Computed properties of C2MgN2S2 (P21/c)

This crystal was modelled from C2HgN2Se2 (P21/c) by replacing Se by S, then replacing Hg by Mg.

Method
We optimised the atoms and lattice with plane-wave r2SCAN+D3(BJ) in our DFT code, keeping the symmetry. For comparison we relaxed it with the hybrid HSE06+D3(BJ) (our DFT code) and rVV10 (our DFT code).

Computing times, on virtual CPUs of a shared AMD EPYC server
Method | k-points | One run
r2SCAN+D3(BJ) (our DFT code) | 4×6×2 | 34 s on 1 CPU
rVV10 (our DFT code) | 4×6×2 | 22 s on 1 CPU
r2SCAN (our DFT code) | 4×6×2 | 59 s on 1 CPU
OFR2 (VASP) | 4×6×2 | not given
HSE12s (our DFT code) | 3×4×1 | 38 s on 1 CPU
HSE06+D3(BJ) (our DFT code) | 3×5×2 | 60 s on 1 CPU
One run is the wall time to compute the 14-atom cell from scratch, at fixed geometry with those k-points, plus any analysis of its bands, orbitals and charges, which differs between methods. Semilocal runs correct the energies, forces and stresses of HSE06+D3(BJ) (our DFT code) for a coarse k-mesh, and a single run's time leaves them out.

The cell's proportions changed by 25% as it relaxed. A machine-learned potential finds that this structure, once disturbed, distorts and gains at least 66 meV per atom. The formation energy's elemental references include diamond-cubic C and the S8 molecule. HSE06+D3(BJ) (our DFT code): In tests on layered crystals, this functional made a layer's own lattice about 1% too small, and put the layers about 3% too close. The HSE06+D3(BJ) k-mesh is coarse, which can put its gap about 0.05 eV off.

Structure
data_C2MgN2S2
_symmetry_space_group_name_H-M 'P21/c'
_symmetry_Int_Tables_number 14
_cell_length_a 5.364
_cell_length_b 3.731
_cell_length_c 12.25
_cell_angle_alpha 90
_cell_angle_beta 92.28
_cell_angle_gamma 90
loop_
_atom_site_label
_atom_site_fract_x
_atom_site_fract_y
_atom_site_fract_z
C1 0.4808 0.242 0.3898
N1 0.3216 0.8521 0.0847
S1 0.198 0.1134 0.354
Mg1 0 0 0

Properties
Band gap (eV): r2SCAN+D3(BJ) gives 3.66, HSE06+D3(BJ) gives 4.41, rVV10 gives 3.15
Formation energy (eV/atom): r2SCAN+D3(BJ) gives −0.287, HSE06+D3(BJ) gives −0.213, rVV10 gives −0.303
Volume per atom (Å³): r2SCAN+D3(BJ) gives 17.50, HSE06+D3(BJ) gives 17.15, rVV10 gives 17.83
Harmonic-mean electron mass (m_e): r2SCAN+D3(BJ) gives 1.181, HSE06+D3(BJ) gives 1.144, rVV10 gives 1.130

In r2SCAN+D3(BJ) the gap is indirect; the valence edge is mainly S p and N p; the conduction edge is mainly C p, N p and Mg p.

Stability
At 0 K, r2SCAN+D3(BJ) finds a vibration that is very soft or unstable.